Relaxed structures: Ga4TeSeS2

In Ga4TeSeS2, a fraction x of the Ga atoms was replaced by Al. Every composition used one cell of 8 atoms with 4 of these sites, and the atoms and the lattice relaxed.

Ga4TeSeS2 (Cm), relaxed in rev-vdW-DF2 (VASP):
{"group": "Cm", "cell": {"a": 16.111, "b": 3.791, "c": 6.538, "beta": 97.61}, "sites": [["Ga", "2a", 0.0719, 0.5, 0.5182], ["Ga", "2a", 0.0723, 0, 0.0285], ["Ga", "2a", 0.4185, 0.5, 0.9753], ["Ga", "2a", 0.4188, 0, 0.4726], ["S", "2a", 0.354, 0, 0.1198], ["S", "2a", 0.3559, 0.5, 0.6193], ["Se", "2a", 0.146, 0.5, 0.2143], ["Te", "2a", 0.1607, 0, 0.718]]}

Ga4TeSeS2 (Cm), relaxed in LDA (GPAW):
{"group": "Cm", "cell": {"a": 15.739, "b": 3.729, "c": 6.428, "beta": 97.67}, "sites": [["Ga", "2a", 0.0816, 0.5, 0.5274], ["Ga", "2a", 0.082, 0, 0.025], ["Ga", "2a", 0.4271, 0.5, 0.9716], ["Ga", "2a", 0.4273, 0, 0.4811], ["S", "2a", 0.1463, 0, 0.3814], ["S", "2a", 0.1479, 0.5, 0.881], ["Se", "2a", 0.3522, 0, 0.7853], ["Te", "2a", 0.3376, 0.5, 0.2812]]}

AlGa3TeSeS2 (Cm), relaxed in r2SCAN+D3(BJ) (VASP):
{"group": "Cm", "cell": {"a": 16.245, "b": 3.754, "c": 6.472, "beta": 97.23}, "sites": [["Al", "2a", 0.4136, 0.5, 0.973], ["Ga", "2a", 0.0675, 0, 0.0293], ["Ga", "2a", 0.0743, 0.5, 0.5151], ["Ga", "2a", 0.4237, 0, 0.4768], ["S", "2a", 0.3578, 0, 0.1215], ["S", "2a", 0.3598, 0.5, 0.622], ["Se", "2a", 0.1437, 0.5, 0.2086], ["Te", "2a", 0.1576, 0, 0.7196]]}

AlGa3TeSeS2 (Cm), relaxed in rev-vdW-DF2 (VASP):
{"group": "Cm", "cell": {"a": 16.195, "b": 3.785, "c": 6.521, "beta": 97.27}, "sites": [["Al", "2a", 0.4124, 0.5, 0.9726], ["Ga", "2a", 0.0678, 0, 0.0292], ["Ga", "2a", 0.0756, 0.5, 0.5153], ["Ga", "2a", 0.4232, 0, 0.4772], ["S", "2a", 0.3553, 0, 0.1207], ["S", "2a", 0.3573, 0.5, 0.6218], ["Se", "2a", 0.1462, 0.5, 0.2084], ["Te", "2a", 0.1602, 0, 0.7208]]}

Al2Ga2TeSeS2 (Cm), relaxed in rev-vdW-DF2 (VASP):
{"group": "Cm", "cell": {"a": 16.292, "b": 3.783, "c": 6.52, "beta": 96.97}, "sites": [["Al", "2a", 0.0798, 0.5, 0.5128], ["Al", "2a", 0.41, 0.5, 0.972], ["Ga", "2a", 0.065, 0, 0.0277], ["Ga", "2a", 0.4251, 0, 0.4806], ["S", "2a", 0.3553, 0, 0.123], ["S", "2a", 0.3569, 0.5, 0.6227], ["Se", "2a", 0.1452, 0.5, 0.2044], ["Te", "2a", 0.1607, 0, 0.7228]]}

Al2Ga2TeSeS2 (Cm), relaxed in LDA (GPAW):
{"group": "Cm", "cell": {"a": 15.974, "b": 3.721, "c": 6.408, "beta": 97.04}, "sites": [["Al", "2a", 0.0897, 0, 0.028], ["Al", "2a", 0.4204, 0, 0.4862], ["Ga", "2a", 0.0765, 0.5, 0.5209], ["Ga", "2a", 0.4332, 0.5, 0.9721], ["S", "2a", 0.1452, 0, 0.3788], ["S", "2a", 0.1465, 0.5, 0.8775], ["Se", "2a", 0.353, 0, 0.7942], ["Te", "2a", 0.3375, 0.5, 0.2764]]}

Al3GaTeSeS2 (Cm), relaxed in rev-vdW-DF2 (VASP):
{"group": "Cm", "cell": {"a": 16.396, "b": 3.762, "c": 6.491, "beta": 97.49}, "sites": [["Al", "2a", 0.0818, 0, 0.0233], ["Al", "2a", 0.0852, 0.5, 0.5314], ["Al", "2a", 0.4233, 0.5, 0.9668], ["Ga", "2a", 0.4318, 0, 0.4821], ["S", "2a", 0.1416, 0, 0.3802], ["S", "2a", 0.145, 0.5, 0.8815], ["Se", "2a", 0.3529, 0, 0.7829], ["Te", "2a", 0.3404, 0.5, 0.2858]]}

Al4TeSeS2 (Cm), relaxed in rev-vdW-DF2 (VASP):
{"group": "Cm", "cell": {"a": 16.531, "b": 3.758, "c": 6.481, "beta": 97.26}, "sites": [["Al", "2a", 0.0731, 0.5, 0.5165], ["Al", "2a", 0.0736, 0, 0.0307], ["Al", "2a", 0.4161, 0.5, 0.9752], ["Al", "2a", 0.4162, 0, 0.4718], ["S", "2a", 0.355, 0, 0.1203], ["S", "2a", 0.3572, 0.5, 0.6205], ["Se", "2a", 0.1458, 0.5, 0.2131], ["Te", "2a", 0.161, 0, 0.7179]]}

Al4TeSeS2 (Cm), relaxed in LDA (GPAW):
{"group": "Cm", "cell": {"a": 16.266, "b": 3.699, "c": 6.374, "beta": 97.29}, "sites": [["Al", "2a", 0.0739, 0.5, 0.5175], ["Al", "2a", 0.0743, 0, 0.0305], ["Al", "2a", 0.4156, 0.5, 0.9747], ["Al", "2a", 0.4157, 0, 0.4717], ["S", "2a", 0.3535, 0, 0.1195], ["S", "2a", 0.3553, 0.5, 0.6197], ["Se", "2a", 0.147, 0.5, 0.2136], ["Te", "2a", 0.1627, 0, 0.7188]]}
